Sb3GaPAs3 (Pmm2)

This crystal was derived from In3GaPAs3 (Pmm2; itself made from InAs by substitution) by replacing In by Sb.

VASP relaxed the cell in PBEsol, with PBE PAW potentials (P, Ga_d, As, Sb), a 450 eV cutoff, Gaussian smearing of 0.1 eV. A copy was also relaxed with the machine-learned potential PET-OMAD-S.

Computing times, on virtual CPUs of a shared server
Method | k-points | One run
PBEsol (VASP) | 9×5×6 | 2.8 min on 1 CPU
r2SCAN (VASP) | 9×5×6 | 4.1 min on 2 CPUs
PET-OMAD-S | n/a | under 1 s on 1 CPU
One run is the wall time to compute the 8-atom cell from scratch, at fixed geometry with those k-points, plus any analysis of its bands, orbitals and charges, which differs between methods.

The cell's proportions changed by 80% as it relaxed. The density of states is a broadened average over interpolated bands, and can be 20% or more from the value at the Fermi level itself. The formation energy's elemental references include orthorhombic P.

data_Sb3GaPAs3
_symmetry_space_group_name_H-M 'Pmm2'
_symmetry_Int_Tables_number 25
_cell_length_a 3.981
_cell_length_b 10.987
_cell_length_c 4.289
_cell_angle_alpha 90
_cell_angle_beta 90
_cell_angle_gamma 90
loop_
_atom_site_label
_atom_site_fract_x
_atom_site_fract_y
_atom_site_fract_z
P1 0 0 0.0532
Ga1 0.5 0 0.7366
As1 0.5 0.23 0.5801
As2 0 0.5 0.0858
Sb1 0 0.2373 0.1549
Sb2 0.5 0.5 0.6545

At 0 K, PBEsol finds no imaginary vibration at the zone centre.

Property | PBEsol | PET-OMAD-S
Formation energy (eV/atom) | 0.010 | 0.002
Volume per atom (Å³) | 23.45 | 23.54
Bulk modulus (GPa) | n/a | 48
Density of states at E_F (states/eV per atom) | 0.23 | n/a
Shear modulus (GPa) | n/a | 27
Highest phonon at Γ (cm⁻¹) | 291 | 295

It has no band gap in PBEsol.